Relaxed structures: HfS2

Superlattices of HfS2 and ZrS2 were built with (0001) interfaces. Each has n planes of Hf and then n of Zr, and n was varied. Each stands free: its atoms and lattice relaxed, so the two kinds of layer share one in-plane lattice. The two pure crystals are given unstrained, in the same structure.

HfS2 (P-3m1), relaxed in vdW-DF3-opt2 (Quantum ESPRESSO):
{"group": "P-3m1", "cell": {"a": 3.615, "c": 5.797}, "sites": [["Hf", "1a", 0, 0, 0], ["S", "2d", "1/3", "2/3", 0.2509]]}

HfZrS4 (P-3m1), 1 + 1 superlattice, relaxed in r2SCAN+D3(BJ) (VASP):
{"group": "P-3m1", "cell": {"a": 3.645, "c": 11.702}, "sites": [["Hf", "1b", 0, 0, 0.5], ["S", "2d", "1/3", "2/3", 0.1241], ["S", "2d", "1/3", "2/3", 0.6215], ["Zr", "1a", 0, 0, 0]]}

HfZrS4 (P-3m1), 1 + 1 superlattice, relaxed in rev-vdW-DF2 (VASP):
{"group": "P-3m1", "cell": {"a": 3.634, "c": 11.632}, "sites": [["Hf", "1b", 0, 0, 0.5], ["S", "2d", "1/3", "2/3", 0.1264], ["S", "2d", "1/3", "2/3", 0.6241], ["Zr", "1a", 0, 0, 0]]}

HfZrS4 (P-3m1), 1 + 1 superlattice, relaxed in vdW-DF3-opt2 (Quantum ESPRESSO):
{"group": "P-3m1", "cell": {"a": 3.634, "c": 11.573}, "sites": [["Hf", "1b", 0, 0, 0.5], ["S", "2d", "1/3", "2/3", 0.1272], ["S", "2d", "1/3", "2/3", 0.6249], ["Zr", "1a", 0, 0, 0]]}

HfZrS4 (P-3m1), 1 + 1 superlattice, relaxed in LDA (GPAW):
{"group": "P-3m1", "cell": {"a": 3.574, "c": 11.301}, "sites": [["Hf", "1b", 0, 0, 0.5], ["S", "2d", "1/3", "2/3", 0.1289], ["S", "2d", "1/3", "2/3", 0.6273], ["Zr", "1a", 0, 0, 0]]}

HfZrS4 (P-3m1), 1 + 1 superlattice, relaxed in r2SCAN+rVV10 (VASP):
{"group": "P-3m1", "cell": {"a": 3.649, "c": 11.731}, "sites": [["Hf", "1b", 0, 0, 0.5], ["S", "2d", "1/3", "2/3", 0.124], ["S", "2d", "1/3", "2/3", 0.6214], ["Zr", "1a", 0, 0, 0]]}

HfZrS4 (P-3m1), 2 + 2 superlattice, relaxed in r2SCAN+D3(BJ) (VASP):
{"group": "P-3m1", "cell": {"a": 3.645, "c": 23.404}, "sites": [["Hf", "2c", 0, 0, 0.3751], ["S", "2d", "1/3", "2/3", 0.1872], ["S", "2d", "1/3", "2/3", 0.4359], ["S", "2d", "1/3", "2/3", 0.6856], ["S", "2d", "1/3", "2/3", 0.9369], ["Zr", "2c", 0, 0, 0.1251]]}

HfZrS4 (P-3m1), 2 + 2 superlattice, relaxed in rev-vdW-DF2 (VASP):
{"group": "P-3m1", "cell": {"a": 3.634, "c": 23.264}, "sites": [["Hf", "2c", 0, 0, 0.3751], ["S", "2d", "1/3", "2/3", 0.1883], ["S", "2d", "1/3", "2/3", 0.4372], ["S", "2d", "1/3", "2/3", 0.687], ["S", "2d", "1/3", "2/3", 0.9381], ["Zr", "2c", 0, 0, 0.1251]]}

ZrS2 (P-3m1), relaxed in rev-vdW-DF2 (VASP):
{"group": "P-3m1", "cell": {"a": 3.654, "c": 5.809}, "sites": [["S", "2d", "1/3", "2/3", 0.2515], ["Zr", "1a", 0, 0, 0]]}

ZrS2 (P-3m1), relaxed in vdW-DF3-opt2 (Quantum ESPRESSO):
{"group": "P-3m1", "cell": {"a": 3.652, "c": 5.776}, "sites": [["S", "2d", "1/3", "2/3", 0.2535], ["Zr", "1a", 0, 0, 0]]}
